Relaxed structures: BeTe

In BeTe, one Be atom in 27 was replaced by Cr, Rh or Ir. All runs used one cell of 54 atoms, in which the atoms and the lattice relaxed.

Cr substituting for Be in BeTe (F-43m), 1 in 27, spin-polarized, relaxed in r2SCAN:
{"group": "F-43m", "cell": {"a": 17.048}, "sites": [["Be", "16e", 0.1665, 0.1665, 0.3335], ["Be", "16e", 0.1666, 0.1666, 0.6666], ["Be", "24f", 0, 0, 0.3333], ["Be", "48h", 0.0001, 0.1679, 0.8321], ["Cr", "4a", 0, 0, 0], ["Te", "4d", 0.25, 0.25, 0.75], ["Te", "16e", 0.0833, 0.0833, 0.4167], ["Te", "16e", 0.0894, 0.0894, 0.0894], ["Te", "24g", 0.0834, 0.25, 0.25], ["Te", "48h", 0.0833, 0.0833, 0.75]]}

Cr substituting for Be in BeTe (F-43m), 1 in 27, spin-polarized, relaxed in PBEsol:
{"group": "F-43m", "cell": {"a": 16.882}, "sites": [["Be", "16e", 0.1666, 0.1666, 0.3334], ["Be", "16e", 0.1666, 0.1666, 0.6666], ["Be", "24f", 0, 0, 0.3334], ["Be", "48h", 0.0003, 0.1679, 0.8321], ["Cr", "4a", 0, 0, 0], ["Te", "4d", 0.25, 0.25, 0.75], ["Te", "16e", 0.0833, 0.0833, 0.4167], ["Te", "16e", 0.089, 0.089, 0.089], ["Te", "24g", 0.0834, 0.25, 0.25], ["Te", "48h", 0.0833, 0.0833, 0.75]]}

Rh substituting for Be in BeTe (F-43m), 1 in 27, spin-polarized, relaxed in r2SCAN:
{"group": "F-43m", "cell": {"a": 17.028}, "sites": [["Be", "16e", 0.1666, 0.1666, 0.3334], ["Be", "16e", 0.1666, 0.1666, 0.6666], ["Be", "24f", 0, 0, 0.3333], ["Be", "48h", 0.0002, 0.1676, 0.8324], ["Rh", "4a", 0, 0, 0], ["Te", "4d", 0.25, 0.25, 0.75], ["Te", "16e", 0.0833, 0.0833, 0.4167], ["Te", "16e", 0.0881, 0.0881, 0.0881], ["Te", "24g", 0.0834, 0.25, 0.25], ["Te", "48h", 0.0833, 0.0833, 0.75]]}

Rh substituting for Be in BeTe (F-43m), 1 in 27, spin-polarized, relaxed in PBEsol (doubtful):
{"group": "F-43m", "cell": {"a": 16.845}, "sites": [["Be", "16e", 0.1666, 0.1666, 0.3334], ["Be", "16e", 0.1666, 0.1666, 0.6666], ["Be", "24f", 0, 0, 0.3333], ["Be", "48h", 0.0004, 0.1673, 0.8327], ["Rh", "4a", 0, 0, 0], ["Te", "4d", 0.25, 0.25, 0.75], ["Te", "16e", 0.0833, 0.0833, 0.4167], ["Te", "16e", 0.0873, 0.0873, 0.0873], ["Te", "24g", 0.0836, 0.25, 0.25], ["Te", "48h", 0.0832, 0.0832, 0.7501]]}

Ir substituting for Be in BeTe (F-43m), 1 in 27, spin-polarized, relaxed in r2SCAN (doubtful):
{"group": "F-43m", "cell": {"a": 17.025}, "sites": [["Be", "16e", 0.1665, 0.1665, 0.3335], ["Be", "16e", 0.1666, 0.1666, 0.6666], ["Be", "24f", 0, 0, 0.3333], ["Be", "48h", 0.0003, 0.1676, 0.8324], ["Ir", "4a", 0, 0, 0], ["Te", "4d", 0.25, 0.25, 0.75], ["Te", "16e", 0.0833, 0.0833, 0.4167], ["Te", "16e", 0.0879, 0.0879, 0.0879], ["Te", "24g", 0.0835, 0.25, 0.25], ["Te", "48h", 0.0833, 0.0833, 0.7501]]}

Ir substituting for Be in BeTe (F-43m), 1 in 27, spin-polarized, relaxed in PBEsol (doubtful):
{"group": "F-43m", "cell": {"a": 16.847}, "sites": [["Be", "16e", 0.1665, 0.1665, 0.6665], ["Be", "16e", 0.1666, 0.1666, 0.3334], ["Be", "24f", 0, 0, 0.3333], ["Be", "48h", 0.0006, 0.1674, 0.8326], ["Ir", "4a", 0, 0, 0], ["Te", "4d", 0.25, 0.25, 0.75], ["Te", "16e", 0.0833, 0.0833, 0.4167], ["Te", "16e", 0.0874, 0.0874, 0.0874], ["Te", "24g", 0.0836, 0.25, 0.25], ["Te", "48h", 0.0832, 0.0832, 0.7501]]}
